Relaxed structures: GaP

A uniaxial stress strained GaP along [11-20]. Positive strain is tensile. The atoms and the rest of the lattice relaxed, so that the only stress is the imposed one.

GaP (P63mc), relaxed in MS1 (VASP):
{"group": "P6_3mc", "cell": {"a": 3.86, "c": 6.378}, "sites": [["Ga", "2b", "1/3", "2/3", 0.0019], ["P", "2b", "1/3", "2/3", 0.3721]]}

GaP (P63mc), -0.8% uniaxial strain along [11-20], relaxed in r2SCAN (VASP):
{"group": "Cmc2_1", "cell": {"a": 3.809, "b": 6.666, "c": 6.342}, "sites": [["Ga", "4a", 0, 0.3331, 0.4996], ["P", "4a", 0, 0.3346, 0.1264]]}

GaP (P63mc), -0.8% uniaxial strain along [11-20], relaxed in PBEsol (Quantum ESPRESSO):
{"group": "Cmc2_1", "cell": {"a": 3.8, "b": 6.651, "c": 6.322}, "sites": [["Ga", "4a", 0, 0.3333, 0.4997], ["P", "4a", 0, 0.3345, 0.1263]]}

GaP (P63mc), -0.8% uniaxial strain along [11-20], relaxed in LDA (GPAW):
{"group": "Cmc2_1", "cell": {"a": 3.799, "b": 6.651, "c": 6.322}, "sites": [["Ga", "4a", 0, 0.3332, 0.4996], ["P", "4a", 0, 0.3346, 0.1264]]}

GaP (P63mc), -0.8% uniaxial strain along [11-20], relaxed in MS1 (VASP):
{"group": "Cmc2_1", "cell": {"a": 3.829, "b": 6.698, "c": 6.381}, "sites": [["Ga", "4a", 0, 0.3334, 0.4981], ["P", "4a", 0, 0.3342, 0.1279]]}

GaP (P63mc), +0.8% uniaxial strain along [11-20], relaxed in r2SCAN (VASP):
{"group": "Cmc2_1", "cell": {"a": 3.871, "b": 6.635, "c": 6.329}, "sites": [["Ga", "4a", 0, 0.3335, 0.0001], ["P", "4a", 0, 0.3321, 0.6259]]}

GaP (P63mc), +0.8% uniaxial strain along [11-20], relaxed in LDA (GPAW):
{"group": "Cmc2_1", "cell": {"a": 3.861, "b": 6.617, "c": 6.307}, "sites": [["Ga", "4a", 0, 0.3334, 0.0002], ["P", "4a", 0, 0.332, 0.6258]]}

GaP (P63mc), +1.6% uniaxial strain along [11-20], relaxed in r2SCAN (VASP):
{"group": "Cmc2_1", "cell": {"a": 3.902, "b": 6.62, "c": 6.322}, "sites": [["Ga", "4a", 0, 0.3335, 0.0004], ["P", "4a", 0, 0.331, 0.6256]]}

GaP (P63mc), +1.6% uniaxial strain along [11-20], relaxed in LDA (GPAW):
{"group": "Cmc2_1", "cell": {"a": 3.891, "b": 6.599, "c": 6.299}, "sites": [["Ga", "4a", 0, 0.3337, 0.0005], ["P", "4a", 0, 0.3306, 0.6255]]}

GaP (P63mc), +1.6% uniaxial strain along [11-20], relaxed in MS1 (VASP):
{"group": "Cmc2_1", "cell": {"a": 3.922, "b": 6.653, "c": 6.369}, "sites": [["Ga", "4a", 0, 0.3329, 0.9985], ["P", "4a", 0, 0.3317, 0.6275]]}

GaP (P63mc), +1.6% uniaxial strain along [11-20], other dimensions held, relaxed in r2SCAN (VASP):
{"group": "Cmc2_1", "cell": {"a": 3.902, "b": 6.651, "c": 6.336}, "sites": [["Ga", "4a", 0, 0.3333, 0.0004], ["P", "4a", 0, 0.3317, 0.6256]]}

GaP (P63mc), +1.6% uniaxial strain along [11-20], other dimensions held, relaxed in PBEsol (Quantum ESPRESSO):
{"group": "Cmc2_1", "cell": {"a": 3.892, "b": 6.635, "c": 6.315}, "sites": [["Ga", "4a", 0, 0.3335, 0.0005], ["P", "4a", 0, 0.3315, 0.6255]]}

GaP (P63mc), +1.6% uniaxial strain along [11-20], other dimensions held, relaxed in LDA (GPAW):
{"group": "Cmc2_1", "cell": {"a": 3.891, "b": 6.634, "c": 6.315}, "sites": [["Ga", "4a", 0, 0.3336, 0.0005], ["P", "4a", 0, 0.3314, 0.6255]]}

GaP (P63mc), +1.6% uniaxial strain along [11-20], other dimensions held, relaxed in MS1 (VASP):
{"group": "Cmc2_1", "cell": {"a": 3.922, "b": 6.686, "c": 6.378}, "sites": [["Ga", "4a", 0, 0.3332, 0.9984], ["P", "4a", 0, 0.332, 0.6276]]}
